Monoclinic LaGa3Al4O12 from first principles

LaGa3Al4O12 was built from ScAlO3 (P21/m) by replacing Sc by La, then replacing 75% of the La by Ga in an ordered pattern.

Method
We optimised the atoms and lattice with plane-wave HSE06 in our DFT code, keeping the symmetry. For comparison we relaxed it with r2SCAN (our DFT code).

Computing times, on virtual CPUs of a shared AMD EPYC server
Method | k-points | One run
HSE06 (our DFT code) | 4×4×4 | 3.1 min on 2 CPUs
r2SCAN (our DFT code) | 4×4×4 | 2.1 min on 1 CPU
rMS-RPBEl (VASP) | 4×4×4 | not given
DSH (VASP) | 2×2×2 | not given
One run is the wall time to compute the 20-atom cell from scratch, at fixed geometry with those k-points, plus any analysis of its bands, orbitals and charges, which differs between methods. One run of DSH (VASP) leaves out the run for its permittivity.

An atom moved by 1.2 Å as the cell relaxed, so its bonds may not be those that it was built with. The cell's proportions changed by 38% as it relaxed. A machine-learned potential finds that this structure, once disturbed, distorts and gains at least 58 meV per atom.

Structure
The crystal is monoclinic, Cm (No. 8), with a = 10.941 Å, b = 6.177 Å, c = 7.294 Å, β = 110.3°. Its sites are O 2a (0.8593, 0, 0.661), 2a (0.3741, 0, 0.659), 4b (0.3971, 0.280, 0.361), 2a (0.4539, 0, 0.061), 2a (0.9899, 0, 0.066), 4b (0.2800, 0.254, 0.956), 2a (0.6057, 0, 0.675), 2a (0.1045, 0, 0.702), 4b (0.1388, 0.276, 0.328); Al 2a (0.7739, 0, 0.834), 2a (0.2919, 0, 0.833), 4b (0.4705, 0.253, 0.174); Ga 2a (0.7558, 0, 0.394), 4b (0.4936, 0.246, 0.630); La 2a (0.2309, 0, 0.218).

Stability
At 0 K, PBEsol in our DFT code finds it unstable against strain.

Properties
Band gap (eV): HSE06 gives 4.43, r2SCAN gives 3.28
Formation energy (eV/atom): HSE06 gives −2.624, r2SCAN gives −2.761
Volume per atom (Å³): HSE06 gives 11.56, r2SCAN gives 11.50
Harmonic-mean electron mass (m_e): r2SCAN gives 0.396

In HSE06 the gap is nearly direct in this ordered cell. The hybrid DSH in the program VASP disagrees on the band gap, giving 6.13 eV.